Crystal record: Ti2Ta2Pt4Al3Cu5 (Fmm2)

This crystal was modelled from TiTaPt2Al4 (Pmm2; itself made from TiTaAl6 by substitution) by replacing 62.5% of the Al by Cu in an ordered pattern.

VASP relaxed the cell in r2SCAN, with PBE PAW potentials (Al, Ti_sv, Cu, Ta_pv, Pt), a 500 eV cutoff, Gaussian smearing of 0.1 eV. A copy was also relaxed with PBEsol (GPAW) and the machine-learned potential PET-OMat-S.

Computing times, on virtual CPUs of a shared Intel Xeon server
Method | k-points | One run
r2SCAN (VASP) | 6×6×6 | not given
r2SCAN (GPAW) | 6×6×6 | 17 min on 8 CPUs
PBEsol (GPAW) | 6×6×6 | 4.6 min on 8 CPUs
SCAN+rVV10 (VASP) | 6×6×6 | not given
PET-OMat-S | n/a | under 1 s on 1 CPU
One run is the wall time to compute the 16-atom cell from scratch, at fixed geometry with those k-points, plus any analysis of its bands, orbitals and charges, which differs between methods.

The density of states is a broadened average over interpolated bands, and can be 20% or more from the value at the Fermi level itself.

Formation energy (eV/atom): r2SCAN gives −0.437, PBEsol gives −0.395, PET-OMat-S gives −0.407
Volume per atom (Å³): r2SCAN gives 14.45, PBEsol gives 14.29, PET-OMat-S gives 14.72
Bulk modulus (GPa): PET-OMat-S gives 160
Density of states within 0.4 eV of E_F (states/eV per atom): r2SCAN gives 0.47, PBEsol gives 0.54

It has no band gap in r2SCAN.

At 0 K, PET-OMat-S finds no imaginary vibration in a supercell of 64 atoms.

data_Ti2Ta2Pt4Al3Cu5
_symmetry_space_group_name_H-M 'Fmm2'
_symmetry_Int_Tables_number 42
_cell_length_a 7.854
_cell_length_b 7.973
_cell_length_c 14.768
_cell_angle_alpha 90
_cell_angle_beta 90
_cell_angle_gamma 90
loop_
_atom_site_label
_atom_site_fract_x
_atom_site_fract_y
_atom_site_fract_z
Cu1 0 0 0.9892
Al1 0 0 0.5022
Cu2 0.245 0 0.3804
Al2 0 0.2618 0.3712
Cu3 0.2376 0 0.1259
Ti1 0 0 0.7359
Ti2 0 0 0.2458
Ta1 0.25 0.25 0.0001
Pt1 0.25 0.25 0.2639
Pt2 0 0.2508 0.1219